Relaxed structures: BaSr2Pd

Films of BaSr2Pd with (001) faces were cut to different thicknesses. Each has the bulk's composition, and bare surfaces. Indices refer to the conventional cell of the ordered crystal (Cmcm). The in-plane lattice was held at the bulk's, and all atoms relaxed.

BaSr2Pd (Cmcm), relaxed in PBEsol:
{"group": "Cmcm", "cell": {"a": 4.293, "b": 13.992, "c": 10.358}, "sites": [["Ba", "4c", 0, 0.0838, 0.75], ["Pd", "4c", 0, 0.256, 0.25], ["Sr", "8f", 0, 0.3497, 0.5714]]}

BaSr2Pd (Cmcm), relaxed in r2SCAN+SOC:
{"group": "Cmcm", "cell": {"a": 4.342, "b": 14.47, "c": 10.664}, "sites": [["Ba", "4c", 0, 0.0884, 0.75], ["Pd", "4c", 0, 0.2537, 0.25], ["Sr", "8f", 0, 0.3498, 0.5739]]}

The (001) surface of BaSr2Pd (Cmcm), 5.2 Å film, relaxed in r2SCAN:
4
Lattice="7.5548 0.0471 0 -1.2738 4.1512 0 0 0 16.7006" pbc="T T F"
Sr 4.683 1.437 6.455
Ba 1.244 0.382 8.35
Pd 2.966 3.181 8.35
Sr 4.683 1.437 10.245

The (001) surface of BaSr2Pd (Cmcm), 5.2 Å film, relaxed in PBEsol:
4
Lattice="7.3177 0.0001 0 -1.2594 4.1042 0 0 0 16.7006" pbc="T T F"
Sr 4.535 1.392 6.47
Ba 1.171 0.359 8.35
Pd 2.869 3.126 8.35
Sr 4.535 1.392 10.23

The (001) surface of BaSr2Pd (Cmcm), 5.2 Å film, relaxed in r2SCAN+SOC:
4
Lattice="7.5536 0.0467 0 -1.2738 4.1513 0 0 0 16.7006" pbc="T T F"
Sr 4.682 1.437 6.455
Ba 1.244 0.382 8.35
Pd 2.965 3.181 8.35
Sr 4.682 1.437 10.245

The (001) surface of BaSr2Pd (Cmcm), 10.4 Å film, relaxed in r2SCAN:
8
Lattice="7.5548 0.0471 0 -1.2738 4.1512 0 0 0 21.8788" pbc="T T F"
Sr 4.423 1.357 6.49
Ba 1.064 0.326 8.188
Pd 2.708 3.102 8.554
Sr 4.837 1.484 10.243
Sr 1.444 2.714 11.636
Pd 3.573 1.096 13.325
Ba 5.217 3.872 13.691
Sr 1.858 2.841 15.388

The (001) surface of BaSr2Pd (Cmcm), 10.4 Å film, relaxed in PBEsol:
8
Lattice="7.3177 0.0001 0 -1.2594 4.1042 0 0 0 21.8788" pbc="T T F"
Sr 4.277 1.313 6.549
Ba 0.997 0.306 8.257
Pd 2.608 3.045 8.582
Sr 4.686 1.438 10.263
Sr 1.372 2.666 11.615
Pd 3.451 1.059 13.296
Ba 5.061 3.798 13.621
Sr 1.781 2.792 15.33

The (001) surface of BaSr2Pd (Cmcm), 10.4 Å film, relaxed in r2SCAN+SOC:
8
Lattice="7.5536 0.0467 0 -1.2738 4.1513 0 0 0 21.8788" pbc="T T F"
Sr 4.423 1.357 6.49
Ba 1.064 0.327 8.189
Pd 2.708 3.102 8.553
Sr 4.837 1.484 10.243
Sr 1.443 2.714 11.636
Pd 3.572 1.096 13.326
Ba 5.216 3.871 13.69
Sr 1.857 2.841 15.389

The (001) surface of BaSr2Pd (Cmcm), 15.5 Å film, relaxed in r2SCAN:
12
Lattice="7.5548 0.0471 0 -1.2738 4.1512 0 0 0 27.0571" pbc="T T F"
Sr 4.497 1.38 6.412
Ba 1.161 0.356 8.158
Pd 2.791 3.127 8.512
Sr 4.932 1.513 10.135
Sr 1.555 2.748 11.63
Pd 3.637 1.116 13.529
Ba 5.192 3.864 13.529
Sr 1.555 2.748 15.427
Sr 4.932 1.513 16.922
Pd 2.791 3.127 18.545
Ba 1.161 0.356 18.899
Sr 4.497 1.38 20.645

The (001) surface of BaSr2Pd (Cmcm), 15.5 Å film, relaxed in PBEsol:
12
Lattice="7.3177 0.0001 0 -1.2594 4.1042 0 0 0 27.0571" pbc="T T F"
Sr 4.355 1.336 6.543
Ba 1.089 0.334 8.285
Pd 2.687 3.07 8.605
Sr 4.774 1.465 10.233
Sr 1.478 2.699 11.659
Pd 3.529 1.083 13.529
Ba 5.05 3.795 13.529
Sr 1.478 2.699 15.398
Sr 4.774 1.465 16.825
Pd 2.687 3.07 18.452
Ba 1.089 0.334 18.772
Sr 4.355 1.336 20.514

The (001) surface of BaSr2Pd (Cmcm), 15.5 Å film, relaxed in r2SCAN+SOC:
12
Lattice="7.5536 0.0467 0 -1.2738 4.1513 0 0 0 27.0571" pbc="T T F"
Sr 4.496 1.38 6.412
Ba 1.16 0.356 8.159
Pd 2.79 3.127 8.513
Sr 4.931 1.513 10.136
Sr 1.555 2.748 11.63
Pd 3.637 1.116 13.529
Ba 5.192 3.864 13.529
Sr 1.555 2.748 15.427
Sr 4.931 1.513 16.921
Pd 2.79 3.127 18.545
Ba 1.16 0.356 18.898
Sr 4.496 1.38 20.645

The (001) surface of BaSr2Pd (Cmcm), 20.7 Å film, relaxed in r2SCAN:
16
Lattice="7.5548 0.0471 0 -1.2738 4.1512 0 0 0 32.2354" pbc="T T F"
Sr 4.445 1.364 6.337
Ba 1.104 0.339 8.066
Pd 2.73 3.109 8.438
Sr 4.872 1.495 10.064
Sr 1.48 2.725 11.543
Pd 3.543 1.087 13.485
Ba 5.095 3.834 13.483
Sr 1.455 2.717 15.316
Sr 4.826 1.481 16.919
Ba 1.186 0.364 18.752
Pd 2.738 3.111 18.751
Sr 4.801 1.473 20.692
Sr 1.409 2.703 22.171
Pd 3.551 1.09 23.797
Ba 5.177 3.86 24.17
Sr 1.836 2.834 25.898

The (001) surface of BaSr2Pd (Cmcm), 20.7 Å film, relaxed in PBEsol:
16
Lattice="7.3177 0.0001 0 -1.2594 4.1042 0 0 0 32.2354" pbc="T T F"
Sr 4.291 1.317 6.548
Ba 1.023 0.314 8.284
Pd 2.619 3.049 8.61
Sr 4.708 1.444 10.238
Sr 1.407 2.677 11.662
Ba 4.966 3.769 13.545
Pd 3.45 1.058 13.568
Sr 1.39 2.672 15.379
Sr 4.668 1.432 16.857
Ba 1.093 0.335 18.69
Pd 2.609 3.046 18.667
Sr 4.651 1.427 20.574
Sr 1.351 2.66 21.997
Pd 3.44 1.055 23.625
Ba 5.035 3.79 23.952
Sr 1.768 2.788 25.687

The (001) surface of BaSr2Pd (Cmcm), 20.7 Å film, relaxed in r2SCAN+SOC:
16
Lattice="7.5536 0.0467 0 -1.2738 4.1513 0 0 0 32.2354" pbc="T T F"
Sr 4.442 1.363 6.339
Ba 1.101 0.338 8.068
Pd 2.727 3.108 8.439
Sr 4.869 1.494 10.066
Sr 1.479 2.725 11.544
Pd 3.542 1.087 13.486
Ba 5.094 3.834 13.483
Sr 1.455 2.718 15.318
Sr 4.825 1.48 16.918
Pd 2.738 3.111 18.75
Ba 1.186 0.364 18.752
Sr 4.801 1.473 20.691
Sr 1.41 2.704 22.17
Pd 3.552 1.09 23.797
Ba 5.179 3.86 24.167
Sr 1.838 2.835 25.897
